Ba8Pb2AsP (Amm2)

This crystal was derived from Ba4BiAs (Cmcm; itself made from Ba2Bi by substitution) by replacing 50% of the As by P in an ordered pattern, then replacing Bi by Pb.

Structure relaxed by PBE in the program VASP. Also run on that structure: rSCAN (VASP). Relaxed separately: the machine-learned potential MACE-MPA-0.

Computing times, on virtual CPUs of a shared server
Method | k-points | One run
PBE (VASP) | 5×5×5 | 3.1 min on 8 CPUs
rSCAN (VASP) | 5×5×5 | 6.7 min on 8 CPUs
MACE-MPA-0 | n/a | under 1 s on 1 CPU
One run is the wall time to compute the 12-atom cell from scratch, at fixed geometry with those k-points, plus any analysis of its bands, orbitals and charges, which differs between methods.

A machine-learned potential finds that this structure, once disturbed, distorts and gains at least 18 meV per atom. The density of states is a broadened average over interpolated bands, and can be 20% or more from the value at the Fermi level itself. The formation energy's elemental references include orthorhombic P.

Method | Formation energy (eV/atom) | Volume per atom (Å³) | Density of states within 0.4 eV of E_F (states/eV per atom)
PBE | −0.584 | 42.66 | 0.65
MACE-MPA-0 | −0.582 | 42.24 | n/a
rSCAN | n/a | n/a | 0.56

It has no band gap in PBE, and the states at the Fermi level are mainly Ba d and Pb p.

At 0 K, MACE-MPA-0 finds it unstable, with imaginary vibration at the zone centre (down to 35i cm⁻¹).

Orthorhombic, Amm2 (No. 38), with a = 7.504 Å, b = 7.415 Å, c = 18.402 Å
P 2b (1/2, 0, 0.3746)
As 2a (0, 0, 0.6229)
Ba 8f (0.252, 0.249, 0.2514), 2b (1/2, 0, 0.5548), 2b (1/2, 0, 0.9279), 2a (0, 0, 0.0729), 2a (0, 0, 0.4410)
Pb 2b (1/2, 0, 0.1144), 2a (0, 0, 0.8859)